BaSr3Si4N8 (Cm)

This crystal was derived from BaSiN2 (Cmce) by replacing 75% of the Ba by Sr in an ordered pattern.

Method
Structure relaxed by PBEsol in the program VASP. Also run on that structure: the hybrid HSE06@PBE (GPAW). Relaxed separately: the machine-learned potential PET-MAD-S 1.6.

Computing times, on virtual CPUs of a shared server
Method | k-points | One run
PBEsol (VASP) | 5×5×3 | not given
HSE06@PBE (GPAW) | 3×3×2 | 3.9 min on 4 CPUs
PET-MAD-S 1.6 | n/a | under 1 s on 1 CPU
One run is the wall time to compute the 16-atom cell from scratch, at fixed geometry with those k-points, plus any analysis of its bands, orbitals and charges, which differs between methods.

Structure
The crystal is monoclinic, Cm (No. 8), with a = 11.097 Å, b = 5.528 Å, c = 7.319 Å, β = 90.5°. Its sites are N 4b (0.1105, 0.251, 0.251), 4b (0.3887, 0.247, 0.754), 2a (0.3969, 0, 0.409), 2a (0.8983, 0, 0.086), 2a (0.1045, 0, 0.908), 2a (0.6012, 0, 0.594); Si 2a (0.5527, 0, 0.360), 2a (0.9467, 0, 0.858), 2a (0.4454, 0, 0.642), 2a (0.0551, 0, 0.140); Sr 2a (0.3328, 0, 0.062), 2a (0.6684, 0, 0.934), 2a (0.1688, 0, 0.568); Ba 2a (0.8309, 0, 0.430).

Stability
At 0 K, PET-MAD-S 1.6 finds almost no stiffness against one strain. Its PBEsol energy of mixing from BaSiN2 and SrSiN2 in the Cmce structure is +11 meV/atom.

Properties
Band gap (eV): PBEsol gives 2.66, HSE06@PBE gives 4.00
Formation energy (eV/atom): PBEsol gives −1.310, PET-MAD-S 1.6 gives −1.406
Volume per atom (Å³): PBEsol gives 14.03, PET-MAD-S 1.6 gives 14.14
Harmonic-mean electron mass (m_e): PBEsol gives 0.416
Harmonic-mean hole mass (m_e): PBEsol gives 0.83

In PBEsol the gap is indirect; the valence edge is mainly N p.